Relaxed structures: VFeCoGa

A uniaxial stress strained VFeCoGa along [001]. Positive strain is tensile. The atoms and the rest of the lattice relaxed, so that the only stress is the imposed one.

VFeCoGa (F-43m), spin-polarized, relaxed in PBEsol (VASP):
{"group": "F-43m", "cell": {"a": 5.664}, "sites": [["Co", "4d", 0.25, 0.25, 0.75], ["Fe", "4c", 0.25, 0.25, 0.25], ["Ga", "4b", 0, 0, 0.5], ["V", "4a", 0, 0, 0]]}

VFeCoGa (F-43m), spin-polarized, relaxed in LDA (GPAW):
{"group": "F-43m", "cell": {"a": 5.62}, "sites": [["Co", "4d", 0.25, 0.25, 0.75], ["Fe", "4c", 0.25, 0.25, 0.25], ["Ga", "4b", 0, 0, 0.5], ["V", "4a", 0, 0, 0]]}

VFeCoGa (F-43m), spin-polarized, relaxed in MS1 (VASP):
{"group": "F-43m", "cell": {"a": 5.696}, "sites": [["Co", "4c", 0.25, 0.25, 0.25], ["Fe", "4d", 0.25, 0.25, 0.75], ["Ga", "4b", 0, 0, 0.5], ["V", "4a", 0, 0, 0]]}

VFeCoGa (F-43m), -1.6% uniaxial strain along [001], spin-polarized, relaxed in PBEsol (VASP):
{"group": "I-4m2", "cell": {"a": 4.034, "c": 5.573}, "sites": [["Co", "2c", 0, 0.5, 0.25], ["Fe", "2d", 0, 0.5, 0.75], ["Ga", "2b", 0, 0, 0.5], ["V", "2a", 0, 0, 0]]}

VFeCoGa (F-43m), -1.6% uniaxial strain along [001], spin-polarized, relaxed in MS1 (VASP):
{"group": "I-4m2", "cell": {"a": 4.06, "c": 5.605}, "sites": [["Co", "2c", 0, 0.5, 0.25], ["Fe", "2d", 0, 0.5, 0.75], ["Ga", "2b", 0, 0, 0.5], ["V", "2a", 0, 0, 0]]}

VFeCoGa (F-43m), -1.6% uniaxial strain along [001], spin-polarized, relaxed in r2SCAN (VASP) (doubtful):
{"group": "I-4m2", "cell": {"a": 4.063, "c": 5.618}, "sites": [["Co", "2c", 0, 0.5, 0.25], ["Fe", "2d", 0, 0.5, 0.75], ["Ga", "2b", 0, 0, 0.5], ["V", "2a", 0, 0, 0]]}

VFeCoGa (F-43m), -0.8% uniaxial strain along [001], spin-polarized, relaxed in PBEsol (VASP):
{"group": "I-4m2", "cell": {"a": 4.019, "c": 5.619}, "sites": [["Co", "2d", 0, 0.5, 0.75], ["Fe", "2c", 0, 0.5, 0.25], ["Ga", "2b", 0, 0, 0.5], ["V", "2a", 0, 0, 0]]}

VFeCoGa (F-43m), -0.8% uniaxial strain along [001], spin-polarized, relaxed in MS1 (VASP):
{"group": "I-4m2", "cell": {"a": 4.043, "c": 5.65}, "sites": [["Co", "2c", 0, 0.5, 0.25], ["Fe", "2d", 0, 0.5, 0.75], ["Ga", "2b", 0, 0, 0.5], ["V", "2a", 0, 0, 0]]}

VFeCoGa (F-43m), -0.8% uniaxial strain along [001], spin-polarized, relaxed in r2SCAN (VASP) (doubtful):
{"group": "I-4m2", "cell": {"a": 4.05, "c": 5.663}, "sites": [["Co", "2c", 0, 0.5, 0.25], ["Fe", "2d", 0, 0.5, 0.75], ["Ga", "2b", 0, 0, 0.5], ["V", "2a", 0, 0, 0]]}

VFeCoGa (F-43m), +0.8% uniaxial strain along [001], spin-polarized, relaxed in PBEsol (VASP):
{"group": "I-4m2", "cell": {"a": 3.991, "c": 5.709}, "sites": [["Co", "2c", 0, 0.5, 0.25], ["Fe", "2d", 0, 0.5, 0.75], ["Ga", "2b", 0, 0, 0.5], ["V", "2a", 0, 0, 0]]}

VFeCoGa (F-43m), +0.8% uniaxial strain along [001], spin-polarized, relaxed in MS1 (VASP):
{"group": "I-4m2", "cell": {"a": 4.013, "c": 5.741}, "sites": [["Co", "2c", 0, 0.5, 0.25], ["Fe", "2d", 0, 0.5, 0.75], ["Ga", "2b", 0, 0, 0.5], ["V", "2a", 0, 0, 0]]}

VFeCoGa (F-43m), +0.8% uniaxial strain along [001], spin-polarized, relaxed in r2SCAN (VASP) (doubtful):
{"group": "I-4m2", "cell": {"a": 4.024, "c": 5.755}, "sites": [["Co", "2c", 0, 0.5, 0.25], ["Fe", "2d", 0, 0.5, 0.75], ["Ga", "2b", 0, 0, 0.5], ["V", "2a", 0, 0, 0]]}

VFeCoGa (F-43m), +1.6% uniaxial strain along [001], spin-polarized, relaxed in PBEsol (VASP):
{"group": "I-4m2", "cell": {"a": 3.977, "c": 5.755}, "sites": [["Co", "2c", 0, 0.5, 0.25], ["Fe", "2d", 0, 0.5, 0.75], ["Ga", "2b", 0, 0, 0.5], ["V", "2a", 0, 0, 0]]}

VFeCoGa (F-43m), +1.6% uniaxial strain along [001], spin-polarized, relaxed in LDA (GPAW):
{"group": "I-4m2", "cell": {"a": 3.944, "c": 5.71}, "sites": [["Co", "2c", 0, 0.5, 0.25], ["Fe", "2d", 0, 0.5, 0.75], ["Ga", "2b", 0, 0, 0.5], ["V", "2a", 0, 0, 0]]}

VFeCoGa (F-43m), +1.6% uniaxial strain along [001], spin-polarized, relaxed in MS1 (VASP):
{"group": "I-4m2", "cell": {"a": 3.998, "c": 5.787}, "sites": [["Co", "2c", 0, 0.5, 0.25], ["Fe", "2d", 0, 0.5, 0.75], ["Ga", "2b", 0, 0, 0.5], ["V", "2a", 0, 0, 0]]}

VFeCoGa (F-43m), +1.6% uniaxial strain along [001], spin-polarized, relaxed in r2SCAN (VASP) (doubtful):
{"group": "I-4m2", "cell": {"a": 4.01, "c": 5.8}, "sites": [["Co", "2c", 0, 0.5, 0.25], ["Fe", "2d", 0, 0.5, 0.75], ["Ga", "2b", 0, 0, 0.5], ["V", "2a", 0, 0, 0]]}

VFeCoGa (F-43m), +1.6% uniaxial strain along [001], other dimensions held, spin-polarized, relaxed in PBEsol (VASP):
{"group": "I-4m2", "cell": {"a": 4.005, "c": 5.755}, "sites": [["Co", "2c", 0, 0.5, 0.25], ["Fe", "2d", 0, 0.5, 0.75], ["Ga", "2b", 0, 0, 0.5], ["V", "2a", 0, 0, 0]]}

VFeCoGa (F-43m), +1.6% uniaxial strain along [001], other dimensions held, spin-polarized, relaxed in MS1 (VASP):
{"group": "I-4m2", "cell": {"a": 4.028, "c": 5.787}, "sites": [["Co", "2c", 0, 0.5, 0.25], ["Fe", "2d", 0, 0.5, 0.75], ["Ga", "2b", 0, 0, 0.5], ["V", "2a", 0, 0, 0]]}

VFeCoGa (F-43m), +1.6% uniaxial strain along [001], other dimensions held, spin-polarized, relaxed in r2SCAN (VASP) (doubtful):
{"group": "I-4m2", "cell": {"a": 4.037, "c": 5.8}, "sites": [["Co", "2c", 0, 0.5, 0.25], ["Fe", "2d", 0, 0.5, 0.75], ["Ga", "2b", 0, 0, 0.5], ["V", "2a", 0, 0, 0]]}
